Relaxed structures: Ba2Au

One point defect at a time was put into Ba2Au: Ba vacancy; Au vacancy; Ba interstitial. The perfect cell has 27 atoms. Its lattice was held, and the atoms relaxed.

A neutral Ba vacancy in Ba2Au (I4/mmm), 27-atom cell, relaxed in r2SCAN:
{"group": "I4mm", "cell": {"a": 12.186, "c": 15.23}, "sites": [["Au", "2a", 0, 0, 0.3346], ["Au", "8c", 0.1845, 0.1845, 0.8387], ["Au", "8d", 0, 0.3346, 0.334], ["Ba", "2a", 0, 0, 0.8903], ["Ba", "8c", 0.1629, 0.1629, 0.2099], ["Ba", "8c", 0.1631, 0.1631, 0.4595], ["Ba", "8d", 0, 0.3216, 0.7134], ["Ba", "8d", 0, 0.3341, 0.961]]}

A neutral Ba vacancy in Ba2Au (I4/mmm), 27-atom cell, relaxed in PBEsol:
{"group": "I4mm", "cell": {"a": 11.948, "c": 14.727}, "sites": [["Au", "2a", 0, 0, 0.3343], ["Au", "8c", 0.1855, 0.1855, 0.8386], ["Au", "8d", 0, 0.3348, 0.3341], ["Ba", "2a", 0, 0, 0.8891], ["Ba", "8c", 0.1623, 0.1623, 0.4619], ["Ba", "8c", 0.1625, 0.1625, 0.2078], ["Ba", "8d", 0, 0.3224, 0.7122], ["Ba", "8d", 0, 0.334, 0.9623]]}

A neutral Au vacancy in Ba2Au (I4/mmm), 27-atom cell, relaxed in r2SCAN:
{"group": "I4/mmm", "cell": {"a": 12.186, "c": 15.23}, "sites": [["Au", "8h", 0.1662, 0.1662, 0.5], ["Au", "8i", 0, 0.3298, 0], ["Ba", "4e", 0, 0, 0.3764], ["Ba", "16m", 0.1689, 0.1689, 0.124], ["Ba", "16n", 0, 0.3336, 0.3776]]}

A neutral Au vacancy in Ba2Au (I4/mmm), 27-atom cell, relaxed in PBEsol:
{"group": "I4/mmm", "cell": {"a": 11.948, "c": 14.727}, "sites": [["Au", "8h", 0.1662, 0.1662, 0.5], ["Au", "8i", 0, 0.3304, 0], ["Ba", "4e", 0, 0, 0.3748], ["Ba", "16m", 0.1689, 0.1689, 0.1255], ["Ba", "16n", 0, 0.3334, 0.3757]]}

A neutral Ba interstitial in Ba2Au (I4/mmm), 27-atom cell, relaxed in r2SCAN:
{"group": "I4mm", "cell": {"a": 12.186, "c": 15.23}, "sites": [["Au", "2a", 0, 0, 0.3212], ["Au", "8c", 0.1626, 0.1626, 0.8369], ["Au", "8d", 0, 0.3353, 0.3294], ["Ba", "2a", 0, 0, 0.5219], ["Ba", "2a", 0, 0, 0.7381], ["Ba", "2a", 0, 0, 0.9741], ["Ba", "8c", 0.1672, 0.1672, 0.2112], ["Ba", "8c", 0.1853, 0.1853, 0.4522], ["Ba", "8d", 0, 0.329, 0.7058], ["Ba", "8d", 0, 0.3371, 0.9541]]}

A neutral Ba interstitial in Ba2Au (I4/mmm), 27-atom cell, relaxed in PBEsol:
{"group": "I4mm", "cell": {"a": 11.948, "c": 14.727}, "sites": [["Au", "2a", 0, 0, 0.3158], ["Au", "8c", 0.162, 0.162, 0.8384], ["Au", "8d", 0, 0.3359, 0.3288], ["Ba", "2a", 0, 0, 0.5199], ["Ba", "2a", 0, 0, 0.7366], ["Ba", "2a", 0, 0, 0.9768], ["Ba", "8c", 0.1681, 0.1681, 0.2088], ["Ba", "8c", 0.1843, 0.1843, 0.4533], ["Ba", "8d", 0, 0.3283, 0.7051], ["Ba", "8d", 0, 0.3373, 0.9567]]}
